Relaxed structures: La2BiO2

One point defect at a time was put into La2BiO2: La vacancy; Bi vacancy. The perfect cell has 25 atoms. Its lattice was held, and the atoms relaxed.

A neutral La vacancy in La2BiO2 (I4/mmm), 25-atom cell, relaxed in r2SCAN (VASP):
{"group": "I4", "cell": {"a": 9.109, "c": 14.227}, "sites": [["Bi", "2a", 0, 0, 0.6028], ["Bi", "8c", 0.0939, 0.6503, 0.099], ["La", "2a", 0, 0, 0.264], ["La", "8c", 0.0954, 0.7056, 0.7741], ["La", "8c", 0.1062, 0.7018, 0.4318], ["O", "4b", 0, 0.5, 0.3559], ["O", "8c", 0.0918, 0.1977, 0.3475], ["O", "8c", 0.1095, 0.2147, 0.8442]]}

A neutral La vacancy in La2BiO2 (I4/mmm), 25-atom cell, relaxed in PBE (VASP):
{"group": "I4", "cell": {"a": 9.142, "c": 14.292}, "sites": [["Bi", "2a", 0, 0, 0.6027], ["Bi", "8c", 0.0949, 0.6509, 0.0991], ["La", "2a", 0, 0, 0.2651], ["La", "8c", 0.0953, 0.7056, 0.7742], ["La", "8c", 0.1059, 0.7015, 0.4315], ["O", "4b", 0, 0.5, 0.3558], ["O", "8c", 0.0919, 0.1978, 0.3477], ["O", "8c", 0.1096, 0.2149, 0.8439]]}

A neutral Bi vacancy in La2BiO2 (I4/mmm), 25-atom cell, relaxed in PBE (VASP):
{"group": "I4/m", "cell": {"a": 9.142, "c": 14.292}, "sites": [["Bi", "8h", 0.1095, 0.689, 0.5], ["La", "4e", 0, 0, 0.3354], ["La", "16i", 0.1046, 0.6948, 0.1642], ["O", "4d", 0, 0.5, 0.25], ["O", "16i", 0.0977, 0.1989, 0.2461]]}
